Relaxed structures: ScZrV2P2

In ScZrV2P2, every Zr atom was replaced by Ti, Nb or Hf. Each began in the structure of ScZrV2P2, and the atoms and the lattice relaxed within its symmetry.

ScZrV2P2 (I4mm), relaxed in OFR2 (VASP):
{"group": "I4mm", "cell": {"a": 3.627, "c": 13.833}, "sites": [["P", "2a", 0, 0, 0.2028], ["P", "2a", 0, 0, 0.4555], ["Sc", "2a", 0, 0, 0.0054], ["V", "4b", 0, 0.5, 0.33], ["Zr", "2a", 0, 0, 0.6559]]}

ScZrV2P2 (I4mm), relaxed in HSE06 (our DFT code):
{"group": "I4mm", "cell": {"a": 3.62, "c": 13.846}, "sites": [["P", "2a", 0, 0, 0.2033], ["P", "2a", 0, 0, 0.4551], ["Sc", "2a", 0, 0, 0.0057], ["V", "4b", 0, 0.5, 0.3299], ["Zr", "2a", 0, 0, 0.6558]]}

ScTiV2P2 (I4mm), relaxed in PBEsol (our DFT code):
{"group": "I4mm", "cell": {"a": 3.537, "c": 13.493}, "sites": [["P", "2a", 0, 0, 0.1991], ["P", "2a", 0, 0, 0.4586], ["Sc", "2a", 0, 0, 0.0078], ["Ti", "2a", 0, 0, 0.6574], ["V", "4b", 0, 0.5, 0.3284]]}

ScTiV2P2 (I4mm), relaxed in r2SCAN+SOC (our DFT code):
{"group": "I4mm", "cell": {"a": 3.57, "c": 13.595}, "sites": [["P", "2a", 0, 0, 0.1988], ["P", "2a", 0, 0, 0.4586], ["Sc", "2a", 0, 0, 0.0077], ["Ti", "2a", 0, 0, 0.6582], ["V", "4b", 0, 0.5, 0.3282]]}

ScTiV2P2 (I4mm), relaxed in OFR2 (VASP):
{"group": "I4mm", "cell": {"a": 3.559, "c": 13.543}, "sites": [["P", "2a", 0, 0, 0.1985], ["P", "2a", 0, 0, 0.4589], ["Sc", "2a", 0, 0, 0.0077], ["Ti", "2a", 0, 0, 0.6582], ["V", "4b", 0, 0.5, 0.3282]]}

ScNbV2P2 (I4mm), relaxed in PBEsol (our DFT code):
{"group": "I4mm", "cell": {"a": 3.563, "c": 13.484}, "sites": [["Nb", "2a", 0, 0, 0.6577], ["P", "2a", 0, 0, 0.2002], ["P", "2a", 0, 0, 0.4567], ["Sc", "2a", 0, 0, 0.0075], ["V", "4b", 0, 0.5, 0.3288]]}

ScNbV2P2 (I4mm), relaxed in r2SCAN+SOC (our DFT code):
{"group": "I4mm", "cell": {"a": 3.599, "c": 13.557}, "sites": [["Nb", "2a", 0, 0, 0.6589], ["P", "2a", 0, 0, 0.1996], ["P", "2a", 0, 0, 0.4569], ["Sc", "2a", 0, 0, 0.007], ["V", "4b", 0, 0.5, 0.3286]]}

ScNbV2P2 (I4mm), relaxed in OFR2 (VASP):
{"group": "I4mm", "cell": {"a": 3.589, "c": 13.493}, "sites": [["Nb", "2a", 0, 0, 0.6591], ["P", "2a", 0, 0, 0.1992], ["P", "2a", 0, 0, 0.4573], ["Sc", "2a", 0, 0, 0.007], ["V", "4b", 0, 0.5, 0.3285]]}

ScHfV2P2 (I4mm), relaxed in PBEsol (our DFT code):
{"group": "I4mm", "cell": {"a": 3.592, "c": 13.697}, "sites": [["Hf", "2a", 0, 0, 0.6555], ["P", "2a", 0, 0, 0.2022], ["P", "2a", 0, 0, 0.4562], ["Sc", "2a", 0, 0, 0.0058], ["V", "4b", 0, 0.5, 0.33]]}

ScHfV2P2 (I4mm), relaxed in r2SCAN+SOC (our DFT code):
{"group": "I4mm", "cell": {"a": 3.621, "c": 13.798}, "sites": [["Hf", "2a", 0, 0, 0.656], ["P", "2a", 0, 0, 0.2018], ["P", "2a", 0, 0, 0.4565], ["Sc", "2a", 0, 0, 0.0059], ["V", "4b", 0, 0.5, 0.3298]]}

ScHfV2P2 (I4mm), relaxed in OFR2 (VASP):
{"group": "I4mm", "cell": {"a": 3.609, "c": 13.745}, "sites": [["Hf", "2a", 0, 0, 0.6561], ["P", "2a", 0, 0, 0.2016], ["P", "2a", 0, 0, 0.4567], ["Sc", "2a", 0, 0, 0.0059], ["V", "4b", 0, 0.5, 0.3297]]}

ScHfV2P2 (I4mm), relaxed in HSE06 (our DFT code):
{"group": "I4mm", "cell": {"a": 3.608, "c": 13.778}, "sites": [["Hf", "2a", 0, 0, 0.6557], ["P", "2a", 0, 0, 0.2024], ["P", "2a", 0, 0, 0.456], ["Sc", "2a", 0, 0, 0.006], ["V", "4b", 0, 0.5, 0.3298]]}

ScTiV2P2 (I4mm), held on the lattice of ScZrV2P2, relaxed in r2SCAN (our DFT code):
{"group": "I4mm", "cell": {"a": 3.641, "c": 13.887}, "sites": [["P", "2a", 0, 0, 0.1994], ["P", "2a", 0, 0, 0.4569], ["Sc", "2a", 0, 0, 0.0071], ["Ti", "2a", 0, 0, 0.6605], ["V", "4b", 0, 0.5, 0.3279]]}

ScTiV2P2 (I4mm), held on the lattice of ScZrV2P2, relaxed in PBEsol (our DFT code):
{"group": "I4mm", "cell": {"a": 3.607, "c": 13.77}, "sites": [["P", "2a", 0, 0, 0.1999], ["P", "2a", 0, 0, 0.4567], ["Sc", "2a", 0, 0, 0.0072], ["Ti", "2a", 0, 0, 0.6595], ["V", "4b", 0, 0.5, 0.3282]]}

ScTiV2P2 (I4mm), held on the lattice of ScZrV2P2, relaxed in r2SCAN+SOC (our DFT code):
{"group": "I4mm", "cell": {"a": 3.641, "c": 13.886}, "sites": [["P", "2a", 0, 0, 0.1995], ["P", "2a", 0, 0, 0.4569], ["Sc", "2a", 0, 0, 0.0072], ["Ti", "2a", 0, 0, 0.6604], ["V", "4b", 0, 0.5, 0.3279]]}

ScTiV2P2 (I4mm), held on the lattice of ScZrV2P2, relaxed in OFR2 (VASP):
{"group": "I4mm", "cell": {"a": 3.627, "c": 13.833}, "sites": [["P", "2a", 0, 0, 0.1993], ["P", "2a", 0, 0, 0.4572], ["Sc", "2a", 0, 0, 0.0072], ["Ti", "2a", 0, 0, 0.6602], ["V", "4b", 0, 0.5, 0.3279]]}
